Monoclinic Ba3Hg4Ge2 from first principles

Ba3Hg4Ge2 was built from Ba3Zn4Ge2 (C2/m) by replacing Zn by Hg.

How was it computed?
We optimised the atoms and lattice with plane-wave r2SCAN in VASP, keeping the symmetry. For comparison we relaxed it with PBEsol (VASP) and the machine-learned potential PET-MAD-S 1.6.

Computing times, on virtual CPUs of a shared Intel Xeon server
Method | k-points | One run
r2SCAN (VASP) | 8×8×4 | not given
r2SCAN (GPAW) | 8×8×4 | 13 min on 8 CPUs
PBEsol (VASP) | 8×8×4 | not given
MVS (VASP) | 8×8×4 | not given
PET-MAD-S 1.6 | n/a | under 1 s on 1 CPU
One run is the wall time to compute the 9-atom cell from scratch, at fixed geometry with those k-points, plus any analysis of its bands, orbitals and charges, which differs between methods.

A machine-learned potential finds that this structure, once disturbed, distorts and gains at least 11 meV per atom. The density of states is a broadened average over interpolated bands, and can be 20% or more from the value at the Fermi level itself.

What does the calculation predict?
Formation energy (eV/atom): r2SCAN gives −0.593, PBEsol gives −0.564, PET-MAD-S 1.6 gives −0.585
Volume per atom (Å³): r2SCAN gives 31.14, PBEsol gives 29.65, PET-MAD-S 1.6 gives 31.28
Bulk modulus (GPa): PET-MAD-S 1.6 gives 36
Density of states at E_F (states/eV per atom): r2SCAN gives 0.42, PBEsol gives 0.43

It has no band gap in r2SCAN.

What is known of its stability?
At 0 K, PET-MAD-S 1.6 finds no imaginary vibration in a supercell of 36 atoms.

Where are the atoms?
Monoclinic, C2/m (No. 12), with a = 12.415 Å, b = 4.835 Å, c = 9.698 Å, β = 105.7°
Hg 4i (0.0520, 0, 0.379), 4i (0.7215, 0, 0.067)
Ge 4i (0.6070, 0, 0.273)
Ba 2a (0, 0, 0), 4i (0.3327, 0, 0.343)